ZnB4Ge (Pmmm)

This crystal was built from ZnB4Sn (Pmmm; itself made from AlB2 by substitution) by replacing Sn by Ge.

VASP relaxed the cell in PBEsol, with PBE PAW potentials (B, Zn, Ge_d), a 520 eV cutoff, Gaussian smearing of 0.1 eV. A copy was also relaxed with the machine-learned potential SevenNet-0.

Computing times, on virtual CPUs of a shared server
Method | k-points | One run
PBEsol (VASP) | 11×9×7 | 54 s on 1 CPU
TPSS (VASP) | 11×9×7 | 7 min on 1 CPU
SevenNet-0 | n/a | under 1 s on 1 CPU
One run is the wall time to compute the 6-atom cell from scratch, at fixed geometry with those k-points, plus any analysis of its bands, orbitals and charges, which differs between methods.

A machine-learned potential finds that this structure, once disturbed, distorts and gains at least 45 meV per atom. The density of states is a broadened average over interpolated bands, and can be 20% or more from the value at the Fermi level itself.

{"space_group": "Pmmm (No. 47)", "abc_angstrom": [3.05, 3.537, 5.277], "angles": [90, 90, 90], "sites": [["B", "2t", 0.5, 0.5, 0.1685], ["B", "2r", 0, 0.5, 0.3357], ["Zn", "1d", 0.5, 0, 0.5], ["Ge", "1a", 0, 0, 0]]}

At 0 K, SevenNet-0 finds it unstable, with imaginary vibration at the zone centre (down to 178i cm⁻¹). In PBEsol it is unstable against its elements.

Method | Formation energy (eV/atom) | Volume per atom (Å³) | Density of states at E_F (states/eV per atom)
PBEsol | 0.417 | 9.49 | 0.22
SevenNet-0 | 0.440 | 10.27 | n/a

It has no band gap in PBEsol.